Computed properties of Ti7NbMo2Ni2 (I4mm)

Ti7NbMo2Ni2 was derived from Ti4MoNi (P4/mmm) by replacing 12.5% of the Ti by Nb in an ordered pattern.

We optimised the atoms and lattice with plane-wave r2SCAN, keeping the symmetry. For comparison we relaxed it with the hybrid HSE06, PBEsol and the machine-learned potential PET-OMat-S.

Computing times, on virtual CPUs of a shared AMD EPYC server
Method | k-points | One run
r2SCAN | 7×7×7 | 2.6 min on 1 CPU
PBEsol | 7×7×7 | 76 s on 1 CPU
r2SCAN+rVV10 | 7×7×7 | 1.8 min on 1 CPU
HSE06 | 7×7×7 | 82 s on 12 CPUs
HSEsol | 7×7×7 | 2.5 min on 12 CPUs
PET-OMat-S | n/a | under 1 s on 1 CPU
One run is the wall time to compute the 12-atom cell from scratch, at fixed geometry with those k-points, plus any analysis of its bands, orbitals and charges, which differs between methods.

The properties listed below are for a state with no moment on Ni. HSE06 tends to make a metal's bands too wide and its moments too large, so a GGA is often nearer to measurement. The density of states is a broadened average over interpolated bands, and can be 20% or more from the value at the Fermi level itself.

data_Ti7NbMo2Ni2
_symmetry_space_group_name_H-M 'I4mm'
_symmetry_Int_Tables_number 107
_cell_length_a 4.411
_cell_length_b 4.411
_cell_length_c 19.012
_cell_angle_alpha 90
_cell_angle_beta 90
_cell_angle_gamma 90
loop_
_atom_site_label
_atom_site_fract_x
_atom_site_fract_y
_atom_site_fract_z
Nb1 0 0 0.1726
Ti1 0 0 0.6729
Ti2 0 0 0.3273
Ti3 0 0 0.8266
Ti4 0 0.5 0.0805
Ti5 0 0.5 0.4191
Ni1 0 0.5 0.2511
Mo1 0 0 0.0007
Mo2 0 0 0.4985

At 0 K, PET-OMat-S finds a vibration that is very soft or unstable. Its r2SCAN energy of mixing from Ti4MoNi and Nb4MoNi in the P4/mmm structure is +6 meV/atom.

Property | Method and value
Formation energy (eV/atom) | r2SCAN gives −0.113, HSE06 gives −0.058, PBEsol gives −0.141, PET-OMat-S gives −0.130
Volume per atom (Å³) | r2SCAN gives 15.41, HSE06 gives 15.32, PBEsol gives 15.01, PET-OMat-S gives 15.59
Density of states within 0.4 eV of E_F (states/eV per atom) | r2SCAN gives 1.24, HSE06 gives 0.95, PBEsol gives 1.26

It has no band gap in r2SCAN. It has none in HSE06 or HSEsol either.